Relaxed structures: AgMnSe2

One point defect at a time was put into AgMnSe2: Se vacancy; Mn-on-Ag antisite. The perfect cell has 36 atoms. Its lattice was held, and the atoms relaxed.

AgMnSe2 (P-3m1), spin-polarized, relaxed in PBEsol:
{"group": "P-3m1", "cell": {"a": 3.761, "c": 6.252}, "sites": [["Ag", "1a", 0, 0, 0], ["Mn", "1b", 0, 0, 0.5], ["Se", "2d", "1/3", "2/3", 0.2778]]}

AgMnSe2 (P-3m1), spin-polarized, relaxed in r2SCAN+rVV10:
{"group": "P-3m1", "cell": {"a": 3.798, "c": 6.392}, "sites": [["Ag", "1a", 0, 0, 0], ["Mn", "1b", 0, 0, 0.5], ["Se", "2d", "1/3", "2/3", 0.2755]]}

A neutral Se vacancy in AgMnSe2 (P-3m1), 36-atom cell, spin-polarized, relaxed in r2SCAN:
{"group": "R3m", "cell": {"a": 11.457, "c": 19.287}, "sites": [["Ag", "9b", 0.1649, 0.0824, 0.0917], ["Ag", "9b", 0.21, 0.105, 0.7801], ["Ag", "9b", 0.219, 0.438, 0.1124], ["Mn", "9b", 0.2162, 0.4324, 0.6125], ["Mn", "9b", 0.2215, 0.1108, 0.2797], ["Mn", "9b", 0.2222, 0.4444, 0.2762], ["Se", "3a", 0, 0, 0.3551], ["Se", "3a", 0, 0, 0.684], ["Se", "9b", 0.1065, 0.2129, 0.8822], ["Se", "9b", 0.108, 0.2159, 0.2042], ["Se", "9b", 0.1095, 0.5548, 0.1985], ["Se", "18c", 0.0041, 0.3345, 0.6883]]}

A neutral Se vacancy in AgMnSe2 (P-3m1), 36-atom cell, spin-polarized, relaxed in PBEsol:
{"group": "R3m", "cell": {"a": 11.282, "c": 18.757}, "sites": [["Ag", "9b", 0.1643, 0.0822, 0.0897], ["Ag", "9b", 0.1963, 0.0981, 0.781], ["Ag", "9b", 0.2167, 0.4334, 0.1123], ["Mn", "9b", 0.2155, 0.431, 0.6132], ["Mn", "9b", 0.2202, 0.1101, 0.2819], ["Mn", "9b", 0.2208, 0.4416, 0.274], ["Se", "3a", 0, 0, 0.3578], ["Se", "3a", 0, 0, 0.6763], ["Se", "9b", 0.1066, 0.2132, 0.2047], ["Se", "9b", 0.1066, 0.5533, 0.197], ["Se", "9b", 0.107, 0.2139, 0.8849], ["Se", "18c", 0.0028, 0.3303, 0.6886]]}

A neutral Se vacancy in AgMnSe2 (P-3m1), 36-atom cell, spin-polarized, relaxed in r2SCAN+rVV10:
{"group": "R3m", "cell": {"a": 11.395, "c": 19.175}, "sites": [["Ag", "9b", 0.1646, 0.0823, 0.0914], ["Ag", "9b", 0.2104, 0.1052, 0.7801], ["Ag", "9b", 0.2191, 0.4383, 0.1124], ["Mn", "9b", 0.217, 0.4339, 0.6127], ["Mn", "9b", 0.2215, 0.1108, 0.2797], ["Mn", "9b", 0.222, 0.444, 0.2765], ["Se", "3a", 0, 0, 0.3554], ["Se", "3a", 0, 0, 0.684], ["Se", "9b", 0.107, 0.2141, 0.881], ["Se", "9b", 0.1081, 0.2162, 0.2039], ["Se", "9b", 0.1096, 0.5548, 0.1988], ["Se", "18c", 0.0038, 0.3343, 0.6888]]}

A neutral Mn-on-Ag antisite in AgMnSe2 (P-3m1), 36-atom cell, spin-polarized, relaxed in r2SCAN:
{"group": "R-3m", "cell": {"a": 11.457, "c": 19.287}, "sites": [["Ag", "6c", 0, 0, 0.3331], ["Ag", "18f", 0, 0.3343, 0], ["Mn", "3a", 0, 0, 0], ["Mn", "3b", 0, 0, 0.5], ["Mn", "6c", 0, 0, 0.1692], ["Mn", "18g", 0, 0.3318, 0.5], ["Se", "18h", 0.1083, 0.2166, 0.9109], ["Se", "18h", 0.1104, 0.2208, 0.5752], ["Se", "18h", 0.1111, 0.2222, 0.2413]]}

A neutral Mn-on-Ag antisite in AgMnSe2 (P-3m1), 36-atom cell, spin-polarized, relaxed in PBEsol:
{"group": "R-3m", "cell": {"a": 11.282, "c": 18.757}, "sites": [["Ag", "6c", 0, 0, 0.3329], ["Ag", "18f", 0, 0.3334, 0], ["Mn", "3a", 0, 0, 0], ["Mn", "3b", 0, 0, 0.5], ["Mn", "6c", 0, 0, 0.1698], ["Mn", "18g", 0, 0.3322, 0.5], ["Se", "18h", 0.1078, 0.2155, 0.9102], ["Se", "18h", 0.1106, 0.2211, 0.5748], ["Se", "18h", 0.1108, 0.5554, 0.9075]]}

A neutral Mn-on-Ag antisite in AgMnSe2 (P-3m1), 36-atom cell, spin-polarized, relaxed in r2SCAN+rVV10:
{"group": "R-3m", "cell": {"a": 11.395, "c": 19.175}, "sites": [["Ag", "6c", 0, 0, 0.3331], ["Ag", "18f", 0, 0.3343, 0], ["Mn", "3a", 0, 0, 0], ["Mn", "3b", 0, 0, 0.5], ["Mn", "6c", 0, 0, 0.1694], ["Mn", "18g", 0, 0.3319, 0.5], ["Se", "18h", 0.1083, 0.2167, 0.911], ["Se", "18h", 0.1105, 0.2209, 0.5755], ["Se", "18h", 0.111, 0.5555, 0.9083]]}
